Computed properties of ScFeBC (P4mm)

ScFeBC was built from ScCoBC (P4mm; itself made from ScCoC2 by substitution) by replacing Co by Fe.

Structure relaxed by PBEsol in the program VASP. Also run on that structure: r2SCAN (our DFT code). Relaxed separately: the machine-learned potential MACE-MPA-0.

Computing times, on virtual CPUs of a shared Intel Xeon (Granite Rapids) server
Method | k-points | One run
PBEsol (VASP) | 10×10×5 | not given
r2SCAN (our DFT code) | 10×10×5 | 4.7 min on 1 CPU
MACE-MPA-0 | n/a | under 1 s on 1 CPU
One run is the wall time to compute the 8-atom cell from scratch, at fixed geometry with those k-points, plus any analysis of its bands, orbitals and charges, which differs between methods.

A machine-learned potential finds that this structure, once disturbed, distorts and gains at least 83 meV per atom. The density of states is a broadened average over interpolated bands, and can be 20% or more from the value at the Fermi level itself. The formation energy's elemental references include diamond-cubic C. Bulk ScFeBC was computed with parallel spins. At its relaxed geometry under PBEsol, one antiparallel start ends about 150 meV per magnetic atom higher, and no other order was tried.

The crystal is tetragonal, P4mm (No. 99), with a = 3.352 Å, c = 7.538 Å. Its sites are B 1b (1/2, 1/2, 0.366), 1b (1/2, 1/2, 0.153); C 1a (0, 0, 0.834), 1a (0, 0, 0.647); Sc 1b (1/2, 1/2, 0.669), 1a (0, 0, 0.348); Fe 2c (0, 1/2, 0.992).

Property | PBEsol | MACE-MPA-0 | r2SCAN
Formation energy (eV/atom) | −0.243 | −0.283 | n/a
Spin moment per atom (μB) | 0.37 | n/a | 0.46
Volume per atom (Å³) | 10.59 | 10.79 | n/a
Density of states at E_F (states/eV per atom) | 0.60 | n/a | 0.44

It has no band gap in PBEsol.

At 0 K, MACE-MPA-0 finds it unstable against strain.